Relaxed structures: MoN2

Films of MoN2 with (11-20) faces were cut to different thicknesses. Each has the bulk's composition, and bare surfaces. The in-plane lattice was held at the bulk's, and all atoms relaxed.

MoN2 (P-6m2), relaxed in r2SCAN+SOC:
{"group": "P-6m2", "cell": {"a": 2.906, "c": 3.876}, "sites": [["Mo", "1a", 0, 0, 0], ["N", "2h", "1/3", "2/3", 0.3205]]}

The (11-20) surface of MoN2 (P-6m2), 5.8 Å film, relaxed in r2SCAN:
12
Lattice="3.876 0 0 0 5.0332 0 0 0 17.3279" pbc="T T F"
N 1.282 0.931 6.499
N 2.594 0.931 6.499
Mo 0 2.448 6.598
Mo 0 4.983 7.886
N 1.253 3.323 8
N 2.623 3.323 8
N 1.253 0.806 9.328
N 2.623 0.806 9.328
Mo 0 2.466 9.442
Mo 0 4.964 10.73
N 1.282 3.448 10.829
N 2.594 3.448 10.829

The (11-20) surface of MoN2 (P-6m2), 5.8 Å film, relaxed in PBEsol:
12
Lattice="3.872 0 0 0 4.9975 0 0 0 17.3279" pbc="T T F"
N 1.282 0.911 6.527
N 2.59 0.911 6.527
Mo 0 2.423 6.609
Mo 0 4.957 7.906
N 1.255 3.312 7.986
N 2.617 3.312 7.986
N 1.255 0.813 9.342
N 2.617 0.813 9.342
Mo 0 2.458 9.422
Mo 0 4.921 10.719
N 1.282 3.41 10.8
N 2.59 3.41 10.8

The (11-20) surface of MoN2 (P-6m2), 5.8 Å film, relaxed in r2SCAN+SOC:
12
Lattice="3.876 0 0 0 5.0332 0 0 0 17.3279" pbc="T T F"
N 1.282 0.931 6.5
N 2.594 0.931 6.5
Mo 0 2.448 6.598
Mo 0 4.983 7.886
N 1.253 3.322 8
N 2.623 3.322 8
N 1.253 0.806 9.328
N 2.623 0.806 9.328
Mo 0 2.466 9.442
Mo 0 4.965 10.73
N 1.282 3.448 10.828
N 2.594 3.448 10.828

The (11-20) surface of MoN2 (P-6m2), 8.7 Å film, relaxed in r2SCAN:
18
Lattice="3.876 0 0 0 5.0332 0 0 0 20.2132" pbc="T T F"
N 1.281 0.934 6.501
N 2.595 0.934 6.501
Mo 0 2.453 6.578
Mo 0 4.988 7.892
N 1.254 3.344 7.967
N 2.622 3.344 7.967
N 1.241 0.817 9.351
N 2.635 0.817 9.351
Mo 0 2.504 9.399
Mo 0 5.02 10.814
N 1.241 3.333 10.863
N 2.635 3.333 10.863
N 1.254 0.827 12.247
N 2.622 0.827 12.247
Mo 0 2.471 12.321
Mo 0 4.97 13.635
N 1.281 3.45 13.712
N 2.595 3.45 13.712

The (11-20) surface of MoN2 (P-6m2), 8.7 Å film, relaxed in PBEsol:
18
Lattice="3.872 0 0 0 4.9975 0 0 0 20.2132" pbc="T T F"
N 1.279 0.923 6.53
N 2.593 0.923 6.53
Mo 0 2.438 6.596
Mo 0 4.954 7.91
N 1.254 3.32 7.981
N 2.618 3.32 7.981
N 1.241 0.813 9.356
N 2.631 0.813 9.356
Mo 0 2.487 9.404
Mo 0 4.985 10.809
N 1.241 3.311 10.857
N 2.631 3.311 10.857
N 1.254 0.822 12.233
N 2.618 0.822 12.233
Mo 0 2.455 12.303
Mo 0 4.937 13.617
N 1.279 3.422 13.684
N 2.593 3.422 13.684

The (11-20) surface of MoN2 (P-6m2), 8.7 Å film, relaxed in r2SCAN+SOC:
18
Lattice="3.876 0 0 0 5.0332 0 0 0 20.2132" pbc="T T F"
N 1.281 0.934 6.501
N 2.595 0.934 6.501
Mo 0 2.454 6.578
Mo 0 4.988 7.892
N 1.254 3.344 7.967
N 2.622 3.344 7.967
N 1.241 0.816 9.35
N 2.635 0.816 9.35
Mo 0 2.503 9.399
Mo 0 5.02 10.814
N 1.241 3.333 10.863
N 2.635 3.333 10.863
N 1.254 0.827 12.247
N 2.622 0.827 12.247
Mo 0 2.471 12.321
Mo 0 4.97 13.635
N 1.281 3.45 13.712
N 2.595 3.45 13.712

The (11-20) surface of MoN2 (P-6m2), 11.5 Å film, relaxed in r2SCAN:
24
Lattice="3.876 0 0 0 5.0332 0 0 0 23.0985" pbc="T T F"
N 1.281 0.937 6.491
N 2.595 0.937 6.491
Mo 0 2.456 6.565
Mo 0 4.993 7.884
N 1.254 3.35 7.952
N 2.622 3.35 7.952
N 1.24 0.816 9.348
N 2.636 0.816 9.348
Mo 0 2.508 9.383
N 1.242 3.347 10.834
N 2.634 3.347 10.834
Mo 0 5.02 10.814
N 1.242 0.83 12.264
N 2.634 0.83 12.264
Mo 0 2.503 12.285
Mo 0 5.025 13.716
N 1.24 3.332 13.75
N 2.636 3.332 13.75
N 1.254 0.834 15.146
N 2.622 0.834 15.146
Mo 0 2.476 15.215
Mo 0 4.973 16.534
N 1.281 3.454 16.608
N 2.595 3.454 16.608

The (11-20) surface of MoN2 (P-6m2), 11.5 Å film, relaxed in PBEsol:
24
Lattice="3.872 0 0 0 4.9975 0 0 0 23.0985" pbc="T T F"
N 1.279 0.926 6.53
N 2.593 0.926 6.53
Mo 0 2.44 6.594
Mo 0 4.958 7.912
N 1.254 3.326 7.976
N 2.618 3.326 7.976
N 1.241 0.812 9.364
N 2.631 0.812 9.364
Mo 0 2.491 9.397
N 1.243 3.324 10.839
N 2.629 3.324 10.839
Mo 0 4.986 10.819
N 1.243 0.826 12.259
N 2.629 0.826 12.259
Mo 0 2.487 12.28
N 1.241 3.31 13.734
N 2.631 3.31 13.734
Mo 0 4.99 13.701
N 1.254 0.827 15.122
N 2.618 0.827 15.122
Mo 0 2.46 15.186
Mo 0 4.939 16.505
N 1.279 3.424 16.569
N 2.593 3.424 16.569

The (11-20) surface of MoN2 (P-6m2), 11.5 Å film, relaxed in r2SCAN+SOC:
24
Lattice="3.876 0 0 0 5.0332 0 0 0 23.0985" pbc="T T F"
N 1.281 0.937 6.491
N 2.595 0.937 6.491
Mo 0 2.456 6.565
Mo 0 4.993 7.884
N 1.254 3.35 7.952
N 2.622 3.35 7.952
N 1.24 0.816 9.348
N 2.636 0.816 9.348
Mo 0 2.508 9.383
N 1.242 3.347 10.834
N 2.634 3.347 10.834
Mo 0 5.02 10.814
N 1.242 0.831 12.264
N 2.634 0.831 12.264
Mo 0 2.504 12.285
Mo 0 5.025 13.716
N 1.24 3.332 13.75
N 2.636 3.332 13.75
N 1.254 0.833 15.147
N 2.622 0.833 15.147
Mo 0 2.476 15.214
Mo 0 4.973 16.534
N 1.281 3.453 16.608
N 2.595 3.453 16.608

The (11-20) surface of MoN2 (P-6m2), 14.4 Å film, relaxed in r2SCAN:
30
Lattice="3.876 0 0 0 5.0332 0 0 0 25.9838" pbc="T T F"
N 1.281 0.94 6.481
N 2.595 0.94 6.481
Mo 0 2.459 6.554
N 1.254 3.353 7.941
N 2.622 3.353 7.941
Mo 0 4.995 7.874
N 1.24 0.818 9.338
N 2.636 0.818 9.338
Mo 0 2.511 9.371
N 1.242 3.351 10.821
N 2.634 3.351 10.821
Mo 0 5.023 10.805
N 1.242 0.827 12.261
N 2.634 0.827 12.261
Mo 0 2.506 12.269
N 1.242 3.344 13.723
N 2.634 3.344 13.723
Mo 0 5.023 13.714
N 1.242 0.834 15.163
N 2.634 0.834 15.163
Mo 0 2.507 15.178
N 1.24 3.335 16.645
N 2.636 3.335 16.645
Mo 0 5.027 16.613
N 1.254 0.836 18.043
N 2.622 0.836 18.043
Mo 0 2.479 18.11
Mo 0 4.975 19.43
N 1.281 3.456 19.503
N 2.595 3.456 19.503

The (11-20) surface of MoN2 (P-6m2), 14.4 Å film, relaxed in PBEsol:
30
Lattice="3.872 0 0 0 4.9975 0 0 0 25.9838" pbc="T T F"
N 1.279 0.928 6.53
N 2.593 0.928 6.53
Mo 0 2.442 6.593
Mo 0 4.961 7.913
N 1.254 3.328 7.975
N 2.618 3.328 7.975
N 1.241 0.814 9.365
N 2.631 0.814 9.365
Mo 0 2.493 9.396
N 1.243 3.328 10.837
N 2.629 3.328 10.837
Mo 0 4.989 10.821
N 1.242 0.823 12.267
N 2.63 0.823 12.267
Mo 0 2.49 12.274
N 1.242 3.321 13.717
N 2.63 3.321 13.717
Mo 0 4.988 13.709
N 1.243 0.829 15.147
N 2.629 0.829 15.147
Mo 0 2.49 15.163
N 1.241 3.313 16.619
N 2.631 3.313 16.619
Mo 0 4.992 16.587
N 1.254 0.83 18.008
N 2.618 0.83 18.008
Mo 0 2.462 18.071
Mo 0 4.941 19.391
N 1.279 3.426 19.454
N 2.593 3.426 19.454

The (11-20) surface of MoN2 (P-6m2), 14.4 Å film, relaxed in r2SCAN+SOC:
30
Lattice="3.876 0 0 0 5.0332 0 0 0 25.9838" pbc="T T F"
N 1.281 0.939 6.481
N 2.595 0.939 6.481
Mo 0 2.459 6.554
N 1.254 3.352 7.941
N 2.622 3.352 7.941
Mo 0 4.995 7.874
N 1.24 0.818 9.339
N 2.636 0.818 9.339
Mo 0 2.511 9.372
N 1.242 3.351 10.821
N 2.634 3.351 10.821
Mo 0 5.023 10.806
N 1.242 0.827 12.261
N 2.634 0.827 12.261
Mo 0 2.506 12.269
N 1.242 3.344 13.723
N 2.634 3.344 13.723
Mo 0 5.023 13.714
N 1.242 0.834 15.162
N 2.634 0.834 15.162
Mo 0 2.507 15.178
N 1.24 3.335 16.645
N 2.636 3.335 16.645
Mo 0 5.027 16.612
N 1.254 0.836 18.043
N 2.622 0.836 18.043
Mo 0 2.479 18.109
Mo 0 4.975 19.43
N 1.281 3.456 19.503
N 2.595 3.456 19.503
